Monoclinic FeIr3Pd3 from first principles

This crystal was built from FeCo3Pd3 (Cm; itself made from Co by substitution) by replacing Co by Ir.

How was it computed?
PBEsol: plane-wave DFT, gave the structure
HSE06: hybrid DFT, at the PBEsol geometry
PET-OMat-S: machine-learned potential, relaxed for itself

Computing times, on virtual CPUs of a shared AMD EPYC server
Method | k-points | One run
PBEsol | 15×15×5 | 2.3 min on 4 CPUs
r2SCAN | 15×15×5 | 4.2 min on 2 CPUs
HSE06 | 12×12×4 | 2.7 min on 16 CPUs
PET-OMat-S | n/a | under 1 s on 1 CPU
PBEsol+DMFT (w2dynamics) | 14×14×4 | not given
One run is the wall time to compute the 7-atom cell from scratch, at fixed geometry with those k-points, plus any analysis of its bands, orbitals and charges, which differs between methods. DMFT's k-points and times are for primitive cells, which can have fewer atoms, and one run covers its bands and all the iterations of its loop.

HSE06 tends to make a metal's bands too wide and its moments too large, so a GGA is often nearer to measurement. Bulk FeIr3Pd3 was computed with parallel spins. At its relaxed geometry under PBEsol, the lower of two antiparallel starts ends about 15 meV per magnetic atom lower, so the moment, gap and stability given are not the ground state's.

Where are the atoms?
{"space_group": "Cm (No. 8)", "abc_angstrom": [8.959, 2.706, 8.061], "angles": [90, 95.43, 90], "sites": [["Fe", "2a", 0.7164, 0, 0.8517], ["Ir", "2a", 0.4261, 0, 0.7167], ["Ir", "2a", 0.1401, 0, 0.5801], ["Ir", "2a", 0.5725, 0, 0.2892], ["Pd", "2a", 0.0039, 0, 0.9959], ["Pd", "2a", 0.8569, 0, 0.4302], ["Pd", "2a", 0.2841, 0, 0.1363]]}

What is known of its stability?
At 0 K, PET-OMat-S finds no imaginary vibration in a supercell of 56 atoms. In PBEsol it is unstable against its elements.

What does the calculation predict?
Formation energy (eV/atom): PBEsol gives 0.064, PET-OMat-S gives 0.055
Spin moment per atom (μB): PBEsol gives 0.48, HSE06 gives 0.79
Volume per atom (Å³): PBEsol gives 13.90, PET-OMat-S gives 14.48
Bulk modulus (GPa): PET-OMat-S gives 110

It has no band gap in PBEsol, and the states at the Fermi level are mainly Ir d and Pd d. It has none in HSE06 either. Dynamical mean-field theory (PBEsol+DMFT in w2dynamics; U = 6.6 eV and J = 0.82 eV on Fe d; U = 5.1 eV and J = 0.7 eV on Pd d) describes the paramagnet at 600 K. Such results depend on U and J. The paramagnet is a bad metal, in which d electrons of Fe scatter too strongly to form quasiparticles, so it has no mass enhancement. It has unscreened d moments of up to 2.5 μB.